Crystal record: PdCuNiSn (Pmn21)

PdCuNiSn was built from AgCuNiSn (Pmn21; itself made from Ag3Sn by substitution) by replacing Ag by Pd.

The geometry is from PBE (GPAW, 600 eV cutoff) under symmetry constraints. Values from the machine-learned potential MACE-MPA-0 and rev-vdW-DF2 (VASP) follow a separate relaxation.

Computing times, on virtual CPUs of a shared server
Method | k-points | One run
PBE (GPAW) | 8×8×6 | 3.3 min on 8 CPUs
rev-vdW-DF2 (VASP) | 8×8×6 | not given
MACE-MPA-0 | n/a | under 1 s on 1 CPU
One run is the wall time to compute the 8-atom cell from scratch, at fixed geometry with those k-points, plus any analysis of its bands, orbitals and charges, which differs between methods.

The density of states is a broadened average over interpolated bands, and can be 20% or more from the value at the Fermi level itself. The properties listed below are for a state with no moment on Ni.

Orthorhombic, Pmn21 (No. 31), with a = 4.426 Å, b = 4.772 Å, c = 5.553 Å
Ni 2a (0, 0.166, 0.250)
Cu 2a (0, 0.157, 0.750)
Pd 2a (0, 0.673, 0.499)
Sn 2a (0, 0.680, 0.001)

Property | PBE | MACE-MPA-0 | rev-vdW-DF2
Formation energy (eV/atom) | −0.211 | −0.228 | −0.222
Volume per atom (Å³) | 14.66 | 14.54 | 14.36
Bulk modulus (GPa) | n/a | 138 | n/a
Density of states at E_F (states/eV per atom) | 0.51 | n/a | 0.50
Highest phonon at Γ (cm⁻¹) | n/a | 203 | n/a

It has no band gap in PBE.

At 0 K, local-orbital LDA in the program SIESTA finds no imaginary vibration at the zone centre.